Relaxed structures: ScAl7N8

Shear strain was applied to ScAl7N8 between [100] and [001]. The strain is the decrease of the right angle between them, in hundredths of a radian. Indices refer to the conventional cell of the ordered crystal (Cm). On the hexagonal axes of the simpler crystal in which Al and Sc aren't told apart, [001] is of the type <10-10> and [100] is of the type <0001>. Only the atoms relaxed in the strained cells.

ScAl7N8 (Cm), +1.5% shear strain between [100] and [001], relaxed in PBEsol (VASP):
{"group": "Cm", "cell": {"a": 9.991, "b": 6.346, "c": 5.49, "beta": 90.79}, "sites": [["Al", "2a", 0.0015, 0.5, 0.8342], ["Al", "2a", 0.2523, 0.5, 0.1705], ["Al", "2a", 0.4966, 0.5, 0.8261], ["Al", "4b", 0.2489, 0.2537, 0.6667], ["Al", "4b", 0.4997, 0.245, 0.3373], ["N", "2a", 0.1855, 0, 0.8028], ["N", "2a", 0.1942, 0.5, 0.8398], ["N", "2a", 0.4466, 0, 0.1637], ["N", "2a", 0.4483, 0.5, 0.1673], ["N", "4b", 0.1889, 0.2686, 0.3442], ["N", "4b", 0.44, 0.2477, 0.6671], ["Sc", "2a", 0.2399, 0, 0.165]]}

ScAl7N8 (Cm), +3% shear strain between [100] and [001], relaxed in PBEsol (VASP):
{"group": "Cm", "cell": {"a": 9.992, "b": 6.346, "c": 5.491, "beta": 91.65}, "sites": [["Al", "2a", 0.0014, 0.5, 0.8345], ["Al", "2a", 0.2523, 0.5, 0.1712], ["Al", "2a", 0.4966, 0.5, 0.8262], ["Al", "4b", 0.249, 0.2537, 0.6674], ["Al", "4b", 0.4997, 0.2451, 0.3374], ["N", "2a", 0.1855, 0, 0.8027], ["N", "2a", 0.1942, 0.5, 0.8395], ["N", "2a", 0.4464, 0, 0.1627], ["N", "2a", 0.4483, 0.5, 0.1669], ["N", "4b", 0.1889, 0.2688, 0.3438], ["N", "4b", 0.4401, 0.2477, 0.6664], ["Sc", "2a", 0.2399, 0, 0.1661]]}

ScAl7N8 (Cm), +4.5% shear strain between [100] and [001], relaxed in PBEsol (VASP):
{"group": "Cm", "cell": {"a": 9.994, "b": 6.346, "c": 5.491, "beta": 92.51}, "sites": [["Al", "2a", 0.0014, 0.5, 0.8349], ["Al", "2a", 0.2524, 0.5, 0.1718], ["Al", "2a", 0.4966, 0.5, 0.8262], ["Al", "4b", 0.249, 0.2537, 0.6681], ["Al", "4b", 0.4998, 0.2451, 0.3376], ["N", "2a", 0.1855, 0, 0.8027], ["N", "2a", 0.1942, 0.5, 0.8393], ["N", "2a", 0.4462, 0, 0.1617], ["N", "2a", 0.4483, 0.5, 0.1665], ["N", "4b", 0.1888, 0.269, 0.3434], ["N", "4b", 0.4401, 0.2476, 0.6658], ["Sc", "2a", 0.2399, 0, 0.1672]]}
